Relaxed structures: Al3AsSb2

A uniaxial stress strained Al3AsSb2 along [0001]. Positive strain is tensile. Indices refer to the conventional cell of the ordered crystal (P3m1). On the cubic axes of the simpler crystal in which As and Sb aren't told apart, [0001] is of the type <111>. The atoms and the rest of the lattice relaxed, so that the only stress is the imposed one.

Al3AsSb2 (P3m1), relaxed in PBEsol (VASP):
{"group": "P3m1", "cell": {"a": 4.248, "c": 10.417}, "sites": [["Al", "1a", 0, 0, 0.9859], ["Al", "1b", "1/3", "2/3", 0.6803], ["Al", "1c", "2/3", "1/3", 0.333], ["As", "1a", 0, 0, 0.7489], ["Sb", "1b", "1/3", "2/3", 0.4244], ["Sb", "1c", "2/3", "1/3", 0.0776]]}

Al3AsSb2 (P3m1), relaxed in LAK (VASP):
{"group": "P3m1", "cell": {"a": 4.308, "c": 10.565}, "sites": [["Al", "1a", 0, 0, 0.9858], ["Al", "1b", "1/3", "2/3", 0.6798], ["Al", "1c", "2/3", "1/3", 0.3333], ["As", "1a", 0, 0, 0.7499], ["Sb", "1b", "1/3", "2/3", 0.4238], ["Sb", "1c", "2/3", "1/3", 0.0774]]}

Al3AsSb2 (P3m1), -3% uniaxial strain along [0001], relaxed in PBEsol (VASP):
{"group": "P3m1", "cell": {"a": 4.279, "c": 10.104}, "sites": [["Al", "1a", 0, 0, 0.9876], ["Al", "1b", "1/3", "2/3", 0.6827], ["Al", "1c", "2/3", "1/3", 0.3353], ["As", "1a", 0, 0, 0.7463], ["Sb", "1b", "1/3", "2/3", 0.4225], ["Sb", "1c", "2/3", "1/3", 0.0756]]}

Al3AsSb2 (P3m1), -3% uniaxial strain along [0001], relaxed in LAK (VASP):
{"group": "P3m1", "cell": {"a": 4.334, "c": 10.248}, "sites": [["Al", "1a", 0, 0, 0.9877], ["Al", "1b", "1/3", "2/3", 0.6815], ["Al", "1c", "2/3", "1/3", 0.3351], ["As", "1a", 0, 0, 0.748], ["Sb", "1b", "1/3", "2/3", 0.422], ["Sb", "1c", "2/3", "1/3", 0.0757]]}

Al3AsSb2 (P3m1), -1.5% uniaxial strain along [0001], relaxed in PBEsol (VASP):
{"group": "P3m1", "cell": {"a": 4.263, "c": 10.26}, "sites": [["Al", "1a", 0, 0, 0.9867], ["Al", "1b", "1/3", "2/3", 0.6814], ["Al", "1c", "2/3", "1/3", 0.3341], ["As", "1a", 0, 0, 0.7477], ["Sb", "1b", "1/3", "2/3", 0.4235], ["Sb", "1c", "2/3", "1/3", 0.0766]]}

Al3AsSb2 (P3m1), -1.5% uniaxial strain along [0001], relaxed in LAK (VASP):
{"group": "P3m1", "cell": {"a": 4.32, "c": 10.407}, "sites": [["Al", "1a", 0, 0, 0.9866], ["Al", "1b", "1/3", "2/3", 0.6806], ["Al", "1c", "2/3", "1/3", 0.3342], ["As", "1a", 0, 0, 0.749], ["Sb", "1b", "1/3", "2/3", 0.423], ["Sb", "1c", "2/3", "1/3", 0.0766]]}

Al3AsSb2 (P3m1), +1.5% uniaxial strain along [0001], relaxed in PBEsol (VASP):
{"group": "P3m1", "cell": {"a": 4.234, "c": 10.573}, "sites": [["Al", "1a", 0, 0, 0.9851], ["Al", "1b", "1/3", "2/3", 0.6794], ["Al", "1c", "2/3", "1/3", 0.332], ["As", "1a", 0, 0, 0.75], ["Sb", "1b", "1/3", "2/3", 0.4251], ["Sb", "1c", "2/3", "1/3", 0.0784]]}

Al3AsSb2 (P3m1), +1.5% uniaxial strain along [0001], relaxed in LAK (VASP):
{"group": "P3m1", "cell": {"a": 4.296, "c": 10.724}, "sites": [["Al", "1a", 0, 0, 0.9851], ["Al", "1b", "1/3", "2/3", 0.6791], ["Al", "1c", "2/3", "1/3", 0.3325], ["As", "1a", 0, 0, 0.7508], ["Sb", "1b", "1/3", "2/3", 0.4245], ["Sb", "1c", "2/3", "1/3", 0.078]]}

Al3AsSb2 (P3m1), +3% uniaxial strain along [0001], relaxed in PBEsol (VASP):
{"group": "P3m1", "cell": {"a": 4.222, "c": 10.729}, "sites": [["Al", "1a", 0, 0, 0.9844], ["Al", "1b", "1/3", "2/3", 0.6786], ["Al", "1c", "2/3", "1/3", 0.3312], ["As", "1a", 0, 0, 0.7509], ["Sb", "1b", "1/3", "2/3", 0.4258], ["Sb", "1c", "2/3", "1/3", 0.0791]]}

Al3AsSb2 (P3m1), +3% uniaxial strain along [0001], relaxed in LAK (VASP):
{"group": "P3m1", "cell": {"a": 4.285, "c": 10.882}, "sites": [["Al", "1a", 0, 0, 0.9846], ["Al", "1b", "1/3", "2/3", 0.6785], ["Al", "1c", "2/3", "1/3", 0.3318], ["As", "1a", 0, 0, 0.7516], ["Sb", "1b", "1/3", "2/3", 0.425], ["Sb", "1c", "2/3", "1/3", 0.0785]]}

Al3AsSb2 (P3m1), +3% uniaxial strain along [0001], other dimensions held, relaxed in PBEsol (VASP):
{"group": "P3m1", "cell": {"a": 4.248, "c": 10.729}, "sites": [["Al", "1a", 0, 0, 0.9849], ["Al", "1b", "1/3", "2/3", 0.6787], ["Al", "1c", "2/3", "1/3", 0.3316], ["As", "1a", 0, 0, 0.7508], ["Sb", "1b", "1/3", "2/3", 0.4253], ["Sb", "1c", "2/3", "1/3", 0.0787]]}

Al3AsSb2 (P3m1), +3% uniaxial strain along [0001], other dimensions held, relaxed in LAK (VASP):
{"group": "P3m1", "cell": {"a": 4.308, "c": 10.882}, "sites": [["Al", "1a", 0, 0, 0.985], ["Al", "1b", "1/3", "2/3", 0.6786], ["Al", "1c", "2/3", "1/3", 0.332], ["As", "1a", 0, 0, 0.7516], ["Sb", "1b", "1/3", "2/3", 0.4246], ["Sb", "1c", "2/3", "1/3", 0.0782]]}
